Trigonal RhTeBr from first principles

The starting structure is a calculated one from the Alexandria database (agm003161054).

VASP relaxed the cell in r2SCAN+rVV10, with PBE PAW potentials (Br, Rh_pv, Te), a 450 eV cutoff, Gaussian smearing of 0.02 eV. That geometry also served for the hybrid HSE06 (VASP). A copy was also relaxed with rev-vdW-DF2 (VASP).

Computing times, on virtual CPUs of a shared AMD EPYC server
Method | k-points | One run
r2SCAN+rVV10 (VASP) | 9×9×5 | not given
rev-vdW-DF2 (VASP) | 9×9×5 | not given
r2SCAN (GPAW) | 9×9×5 | 1.8 min on 2 CPUs
DD-RSH-CAM (VASP) | 5×5×3 | not given
HSE06 (VASP) | 5×5×3 | not given
RPA@r2SCAN (VASP) | n/a | not given
PBEsol+DMFT (w2dynamics) | 16×16×8 | not given
One run is the wall time to compute the 3-atom cell from scratch, at fixed geometry with those k-points, plus any analysis of its bands, orbitals and charges, which differs between methods. One run of DD-RSH-CAM (VASP) leaves out the run for its permittivity. Semilocal runs correct the energies, forces and stresses of HSE06 (VASP) for a coarse k-mesh, and a single run's time leaves them out. The RPA's time for a cell covers about twenty starts of its program, on the primitive cell and several k-meshes, which count as one run. DMFT's k-points and times are for primitive cells, which can have fewer atoms, and one run covers its bands and all the iterations of its loop.

Spin-orbit coupling is left out of the properties listed below, though the crystal holds Te. The formation energy's elemental references include the Br2 molecule. The HSE06 k-mesh is coarse, which can put its gap about 0.05 eV off.

The crystal is trigonal (P3m1). Its primitive cell in extended XYZ format, in Å:
3
Lattice="3.7401 0 0 -1.8701 3.2391 0 0 0 6.2425" pbc="T T T"
Br 1.87 1.08 4.681
Rh 0 0 0.005
Te 0 2.159 1.402

Property | r2SCAN+rVV10 | HSE06 | rev-vdW-DF2
Band gap (eV) | 0.95 | 1.43 | 0.58
Formation energy (eV/atom) | −0.634 | n/a | −0.527
Volume per atom (Å³) | 25.21 | n/a | 24.93
Bulk modulus (GPa) | 33 | n/a | 33
Harmonic-mean electron mass (m_e) | 0.866 | 0.841 | 0.749
Harmonic-mean hole mass (m_e) | n/a | 1.10 | 1.02

In r2SCAN+rVV10 the gap is indirect; the valence edge is mainly Te p and Br p. Local-orbital vdW-DF in the program SIESTA disagrees on the volume per atom, giving 28.31 Å³. VdW-DF2 in the program VASP disagrees on the volume per atom, giving 28.28 Å³. Dynamical mean-field theory (PBEsol+DMFT in w2dynamics; U = 4.5 eV and J = 0.67 eV on Rh d; a static U of 3 eV on Br p and 2 eV on Te p) describes the paramagnet at 600 K. Such results depend on U and J, and a gap is typically 0.6 eV off. The paramagnet is an insulator, whose states are 42% Rh d just below the gap and 45% just above. It has a gap of about 0.8 eV and no large unscreened d moment.

At 0 K, rev-vdW-DF2 finds no imaginary vibration at the zone centre. The RPA's numerical error is about 5 meV per atom in a crystal with a clear gap and 15 in one without, or at times three times that, so it doesn't resolve smaller differences. In RPA@r2SCAN (VASP), at the r2SCAN+rVV10 geometry, this crystal's formation energy from the elements is −0.552 eV/atom.